Relaxed structures: SmTi2AlN

Hydrostatic pressure was applied to SmTi2AlN. The atoms and the lattice relaxed at each pressure.

SmTi2AlN (P4/mmm), at 1.5 GPa, spin-polarized, relaxed in PBEsol (VASP):
{"group": "P4/mmm", "cell": {"a": 4.163, "c": 4.674}, "sites": [["Al", "1a", 0, 0, 0], ["N", "1d", 0.5, 0.5, 0.5], ["Sm", "1c", 0.5, 0.5, 0], ["Ti", "2e", 0, 0.5, 0.5]]}

SmTi2AlN (P4/mmm), at 3 GPa, spin-polarized, relaxed in PBEsol (VASP):
{"group": "P4/mmm", "cell": {"a": 4.147, "c": 4.653}, "sites": [["Al", "1a", 0, 0, 0], ["N", "1d", 0.5, 0.5, 0.5], ["Sm", "1c", 0.5, 0.5, 0], ["Ti", "2e", 0, 0.5, 0.5]]}

SmTi2AlN (P4/mmm), at 4.5 GPa, spin-polarized, relaxed in PBEsol (VASP):
{"group": "P4/mmm", "cell": {"a": 4.134, "c": 4.635}, "sites": [["Al", "1a", 0, 0, 0], ["N", "1d", 0.5, 0.5, 0.5], ["Sm", "1c", 0.5, 0.5, 0], ["Ti", "2e", 0, 0.5, 0.5]]}
